Relaxed structures: Mn3TeO8

One point defect at a time was put into Mn3TeO8: O vacancy (site 1 of 4); O vacancy (site 4 of 4); Li interstitial. The perfect cell has 24 atoms. Its lattice was held, and the atoms relaxed.

A neutral O vacancy (site 1 of 4) in Mn3TeO8 (P2), 24-atom cell, spin-polarized, relaxed in r2SCAN:
23
Lattice="4.7081 4.8381 -0.1244 4.2948 -5.0374 -0.0049 -4.582 0.0364 -5.4419" pbc="T T T"
Mn -0.091 -0.055 -5.468
O 1.173 3.218 -5.416
O -1.269 -3.36 -5.27
O 0.94 -1.782 -5.298
O -1.142 1.6 -5.296
O 3.541 -0.885 -4.08
O -1.187 -0.75 -4.117
O 0.989 0.76 -4.095
Mn 0.081 2.429 -3.868
Mn -0.246 -2.438 -3.741
Mn 2.239 -0.11 -2.887
Mn -2.233 -0.01 -2.754
O 3.086 -3.471 -2.556
O 1.177 -1.684 -2.581
O 3.29 1.445 -2.606
O 1.357 3.255 -2.625
O 3.276 -0.997 -1.369
O 5.726 0.713 -1.434
O 3.475 3.828 -1.428
O 1.23 0.79 -1.318
Te 2.313 2.369 -1.164
Te 2.157 -2.542 -1.113
Mn -0.036 -0.035 -0.081

A neutral O vacancy (site 1 of 4) in Mn3TeO8 (P2), 24-atom cell, spin-polarized, relaxed in PBEsol:
23
Lattice="4.553 4.7347 -0.121 4.4143 -5.1836 -0.005 -4.5626 0.1624 -5.3361" pbc="T T T"
Mn -0.082 -0.024 -5.373
O -1.064 1.562 -5.154
O 0.92 3.253 -5.212
O 0.87 -1.573 -5.06
O -0.766 -3.481 -5.035
O 1.031 0.81 -4.071
O 3.43 -1.082 -4.01
O -1.208 -0.772 -4.031
Mn -0.021 2.415 -3.833
Mn -0.139 -2.395 -3.684
Mn 2.238 -0.172 -2.808
Mn -2.233 0.041 -2.719
O 3.218 -3.557 -2.584
O 3.233 1.431 -2.615
O 1.183 3.232 -2.64
O 1.224 -1.765 -2.509
O 5.615 0.443 -1.511
O 3.319 -0.919 -1.382
O 1.158 0.552 -1.37
O 3.347 3.916 -1.42
Te 2.164 2.308 -1.11
Te 2.249 -2.634 -1.011
Mn 4.508 4.614 -0.165

A neutral O vacancy (site 4 of 4) in Mn3TeO8 (P2), 24-atom cell, spin-polarized, relaxed in r2SCAN (doubtful: the cell's symmetry or starting geometry may have kept it from a lower structure):
23
Lattice="4.7081 4.8381 -0.1244 4.2948 -5.0374 -0.0049 -4.582 0.0364 -5.4419" pbc="T T T"
Mn 4.412 -0.184 -5.548
O -1.315 -3.354 -5.415
Mn -0.038 -0.08 -5.43
O -0.933 1.567 -5.286
O 1.078 3.233 -5.271
O 0.901 -1.645 -5.103
O 0.754 -4.16 -4.062
O 3.375 -1.004 -4.129
O 1.042 0.769 -4.074
O -1.141 -0.84 -4.026
Mn -0.252 -2.517 -3.85
Mn 0.078 2.399 -3.903
Mn 2.296 -0.085 -2.844
Mn -2.314 -0.001 -2.799
O 3.09 -3.462 -2.695
O 1.312 3.264 -2.674
O 3.38 1.568 -2.611
O 3.509 4.016 -1.454
O 1.223 0.628 -1.366
O 5.731 0.578 -1.39
O 3.373 -0.914 -1.302
Te 2.094 -2.501 -1.204
Te 2.35 2.389 -1.142

A neutral O vacancy (site 4 of 4) in Mn3TeO8 (P2), 24-atom cell, spin-polarized, relaxed in PBEsol:
23
Lattice="4.553 4.7347 -0.121 4.4143 -5.1836 -0.005 -4.5626 0.1624 -5.3361" pbc="T T T"
Mn 4.399 -0.31 -5.44
O -1.173 -3.345 -5.3
Mn -0.04 -0.076 -5.318
O -0.938 1.554 -5.192
O 0.978 3.284 -5.174
O 0.929 -1.603 -4.948
O 3.378 -1.14 -4.051
O 0.877 -4.155 -3.99
O 1.035 0.795 -4.007
O -1.133 -0.842 -3.939
Mn -0.186 -2.503 -3.761
Mn 0.02 2.411 -3.835
Mn 2.275 -0.151 -2.826
Mn -2.301 0.045 -2.743
O 3.201 -3.579 -2.636
O 3.304 1.487 -2.555
O 1.197 3.227 -2.601
O 5.682 0.37 -1.381
O 1.181 0.527 -1.372
O 3.376 3.969 -1.436
O 3.385 -0.98 -1.307
Te 2.16 -2.585 -1.182
Te 2.246 2.316 -1.061

A neutral Li interstitial in Mn3TeO8 (P2), 24-atom cell, spin-polarized, relaxed in r2SCAN:
25
Lattice="4.7081 4.8381 -0.1244 4.2948 -5.0374 -0.0049 -4.582 0.0364 -5.4419" pbc="T T T"
Mn 4.386 -0.203 -5.463
Mn -0.116 -0.103 -5.428
O 1.135 3.179 -5.361
O 0.923 -1.77 -5.286
O -1.151 1.566 -5.294
O -1.364 -3.383 -5.249
O 3.404 -1.018 -4.073
O 0.699 -4.194 -3.997
O 0.936 0.709 -3.993
O -1.126 -0.882 -3.945
Mn -0.204 -2.547 -3.778
Mn 0.019 2.378 -3.838
Mn 6.534 -0.22 -2.886
Mn 2.313 -0.125 -2.826
O 3.282 1.486 -2.564
O 1.279 3.213 -2.554
O 3.008 -3.523 -2.537
O 1.139 -1.654 -2.531
Li -0.074 -0.07 -2.534
O 5.642 0.727 -1.354
O 3.409 3.957 -1.366
O 3.25 -1.037 -1.298
O 1.188 0.77 -1.296
Te 2.095 -2.572 -1.074
Te 2.302 2.366 -1.123

A neutral Li interstitial in Mn3TeO8 (P2), 24-atom cell, spin-polarized, relaxed in PBEsol:
25
Lattice="4.553 4.7347 -0.121 4.4143 -5.1836 -0.005 -4.5626 0.1624 -5.3361" pbc="T T T"
Mn 4.371 -0.325 -5.342
Mn -0.113 -0.101 -5.31
O 0.888 3.253 -5.154
O 0.796 -1.705 -5.106
O -1.016 1.507 -5.117
O -1.108 -3.45 -5.048
O 3.334 -1.149 -3.997
O 0.893 -4.206 -3.926
O -1.162 -0.891 -3.887
O 0.976 0.721 -3.937
Mn -0.053 2.389 -3.785
Mn -0.128 -2.556 -3.727
Mn 6.515 -0.401 -2.832
Mn 2.301 -0.191 -2.773
O 3.274 1.411 -2.573
O 1.134 3.186 -2.562
O 3.151 -3.608 -2.543
O 1.118 -1.715 -2.535
Li -0.073 -0.069 -2.53
O 5.568 0.405 -1.367
O 3.296 4.042 -1.358
O 3.291 -0.964 -1.318
O 1.149 0.584 -1.287
Te 2.157 -2.643 -0.995
Te 2.226 2.316 -1.043
